Relaxed structures: TaVSi

One point defect at a time was put into TaVSi: V-on-Si antisite (9-fold site); Si-on-V antisite; H interstitial. The perfect cell has 27 atoms. Its lattice was held, and the atoms relaxed.

A neutral V-on-Si antisite (9-fold site) in TaVSi (P-62m), 27-atom cell, spin-polarized, relaxed in r2SCAN (doubtful):
{"group": "R3", "cell": {"a": 11.589, "c": 10.214}, "sites": [["Si", "3a", 0, 0, 0.1832], ["Si", "3a", 0, 0, 0.8336], ["Si", "9b", 0.0006, 0.6726, 0.8333], ["Si", "9b", 0.0042, 0.3362, 0.6698], ["Ta", "9b", 0.0597, 0.8652, 0.0046], ["Ta", "9b", 0.0638, 0.8673, 0.6644], ["Ta", "9b", 0.0729, 0.8503, 0.331], ["V", "3a", 0, 0, 0.4476], ["V", "9b", 0.1702, 0.4214, 0.4998], ["V", "9b", 0.1706, 0.4191, 0.84], ["V", "9b", 0.1742, 0.4256, 0.169]]}

A neutral V-on-Si antisite (9-fold site) in TaVSi (P-62m), 27-atom cell, spin-polarized, relaxed in PBEsol:
{"group": "R3", "cell": {"a": 11.577, "c": 9.989}, "sites": [["Si", "3a", 0, 0, 0.1827], ["Si", "3a", 0, 0, 0.8345], ["Si", "9b", 0.0001, 0.6733, 0.8331], ["Si", "9b", 0.0049, 0.3374, 0.6702], ["Ta", "9b", 0.0601, 0.8659, 0.0053], ["Ta", "9b", 0.0655, 0.87, 0.6641], ["Ta", "9b", 0.0756, 0.8517, 0.3296], ["V", "3a", 0, 0, 0.4459], ["V", "9b", 0.1704, 0.4224, 0.5002], ["V", "9b", 0.1726, 0.42, 0.8414], ["V", "9b", 0.1755, 0.4272, 0.1685]]}

A neutral Si-on-V antisite in TaVSi (P-62m), 27-atom cell, spin-polarized, relaxed in r2SCAN:
27
Lattice="-3.3455 5.7947 3.4047 -3.3455 -5.7947 3.4047 6.6911 0 3.4047" pbc="T T T"
V -0.86 -1.386 1.709
V 1.63 0.052 1.709
Si -0.824 1.428 1.686
Ta -1.993 -3.434 3.397
Ta 1.35 -2.339 3.415
Ta -2.722 0.03 3.411
Ta 3.971 0.009 3.397
Ta 1.335 2.373 3.411
Ta -1.961 3.397 3.398
Si -0.001 0.003 3.476
Si -0.003 -3.873 5.097
Si -3.328 -1.903 5.098
Si 3.356 -1.934 5.097
V -0.854 -1.497 5.119
V -4.96 -0.015 5.094
V 1.724 -0.009 5.119
Si 3.312 1.931 5.098
Si -3.354 1.966 5.122
Si -0.026 3.888 5.122
V 2.493 4.288 5.094
V -0.854 1.479 5.19
Ta 1.397 -2.42 6.81
Ta -2.725 0.012 6.809
Si 0.028 -0.048 6.808
Ta 1.353 2.366 6.809
V -0.847 1.466 8.438
Si 0.018 -0.032 10.146

A neutral Si-on-V antisite in TaVSi (P-62m), 27-atom cell, spin-polarized, relaxed in PBEsol:
27
Lattice="-3.3419 5.7884 3.3296 -3.3419 -5.7884 3.3296 6.6838 0 3.3296" pbc="T T T"
V -0.847 -1.382 1.667
V 1.62 0.043 1.667
Si -0.818 1.417 1.667
Ta -1.99 -3.434 3.332
Ta 1.346 -2.332 3.333
Ta -2.711 0.026 3.339
Ta 3.968 0.006 3.332
Ta 1.332 2.361 3.339
Ta -1.976 3.423 3.335
Si 0.013 -0.023 3.454
V -4.954 -0.006 4.949
V 2.482 4.287 4.949
Si -0.005 -3.881 4.985
Si -3.336 -1.878 4.99
Si 3.364 -1.936 4.985
V -0.877 -1.541 5.03
V 1.773 -0.011 5.03
Si 3.295 1.95 4.99
Si -3.357 1.961 5.012
Si -0.019 3.888 5.012
V -0.868 1.503 5.096
Ta 1.382 -2.393 6.639
Si 0.028 -0.049 6.631
Ta -2.69 0.005 6.662
Ta 1.341 2.332 6.662
V -0.855 1.481 8.211
Si 0.016 -0.028 9.887

A neutral H interstitial in TaVSi (P-62m), 27-atom cell, spin-polarized, relaxed in r2SCAN:
28
Lattice="-3.3455 5.7947 3.4047 -3.3455 -5.7947 3.4047 6.6911 0 3.4047" pbc="T T T"
V -0.839 -1.48 1.696
V 1.699 -0.002 1.717
V -0.848 1.473 1.686
Ta -1.966 -3.441 3.411
Ta 1.375 -2.409 3.409
H 2.123 -0.519 3.408
Ta -2.74 0 3.401
Si -0.064 0.01 3.403
Ta 4.009 -0.02 3.408
Ta 1.358 2.388 3.4
Ta -1.976 3.423 3.402
V 2.503 -4.333 5.113
Si 0.005 -3.878 5.117
Si 3.364 -1.954 5.134
Si -3.343 -1.932 5.101
V -0.843 -1.482 5.109
V -4.982 -0.004 5.101
V 1.694 -0.002 5.097
V -0.85 1.471 5.116
Si -3.344 1.925 5.102
Si 3.345 1.925 5.101
Si 0.013 3.849 5.086
V 2.504 4.319 5.111
Ta 1.369 -2.37 6.808
Si -6.667 -0.007 6.809
Ta -2.724 -0.005 6.809
Si 0.005 -0.006 6.811
Ta 1.363 2.37 6.808

A neutral H interstitial in TaVSi (P-62m), 27-atom cell, spin-polarized, relaxed in PBEsol:
28
Lattice="-3.3419 5.7884 3.3296 -3.3419 -5.7884 3.3296 6.6838 0 3.3296" pbc="T T T"
V -0.853 1.492 1.648
V -0.839 -1.492 1.664
V 1.717 0.001 1.683
Ta -1.968 -3.45 3.339
Ta 1.341 -2.4 3.333
H 2.159 -0.555 3.337
Ta -2.725 0.002 3.321
Si -0.05 0.013 3.329
Ta 4.049 -0.015 3.335
Ta 1.33 2.367 3.325
Ta -1.988 3.428 3.329
V 2.492 -4.316 5.003
Si 0.002 -3.873 5.016
Si 3.362 -1.953 5.012
Si -3.341 -1.923 4.988
V -0.854 -1.492 4.989
V -4.968 -0.003 4.984
V 1.711 0.002 4.986
V -0.868 1.486 5.001
Si -3.348 1.92 4.986
Si 3.34 1.927 4.981
Si 0.009 3.849 4.983
V 2.495 4.303 4.999
Ta 1.36 -2.34 6.656
Si -6.654 -0.007 6.664
Ta -2.714 0.003 6.663
Si -0.002 -0.005 6.653
Ta 1.352 2.343 6.653
